In4Al3N2P5 (R3m)

In4Al3N2P5 was derived from In4Ga3N2As5 (R3m; itself made from InAs by substitution) by replacing Ga by Al, then replacing As by P.

Method
Structure relaxed by r2SCAN in the program VASP. Relaxed separately: PBEsol (VASP) and the machine-learned potential PET-OMat-S.

Computing times, on virtual CPUs of a shared AMD EPYC server
Method | k-points | One run
r2SCAN (VASP) | 7×7×7 | 3.6 min on 16 CPUs
PBEsol (VASP) | 7×7×7 | 2.2 min on 8 CPUs
PET-OMat-S | n/a | under 1 s on 1 CPU
One run is the wall time to compute the 14-atom cell from scratch, at fixed geometry with those k-points, plus any analysis of its bands, orbitals and charges, which differs between methods.

A machine-learned potential finds that this structure, once disturbed, distorts and gains at least 53 meV per atom. The formation energy's elemental references include orthorhombic P.

Properties
Property | Method and value
Formation energy (eV/atom) | r2SCAN gives −0.360, PBEsol gives −0.227, PET-OMat-S gives −0.238
Volume per atom (Å³) | r2SCAN gives 20.30, PBEsol gives 20.14, PET-OMat-S gives 20.79

It has no band gap in r2SCAN.

Stability
At 0 K, PET-OMat-S finds it unstable against strain.

Structure
data_In4Al3N2P5
_symmetry_space_group_name_H-M 'R3m'
_symmetry_Int_Tables_number 160
_cell_length_a 3.846
_cell_length_b 3.846
_cell_length_c 66.559
_cell_angle_alpha 90
_cell_angle_beta 90
_cell_angle_gamma 120
loop_
_atom_site_label
_atom_site_fract_x
_atom_site_fract_y
_atom_site_fract_z
N1 0 0 0.2824
N2 0 0 0.5737
Al1 0 0 0.3104
Al2 0 0 0.9002
Al3 0 0 0.1864
P1 0 0 0.9895
P2 0 0 0.8649
P3 0 0 0.1511
P4 0 0 0.4307
P5 0 0 0.7103
In1 0 0 0.6064
In2 0 0 0.4685
In3 0 0 0.748
In4 0 0 0.0275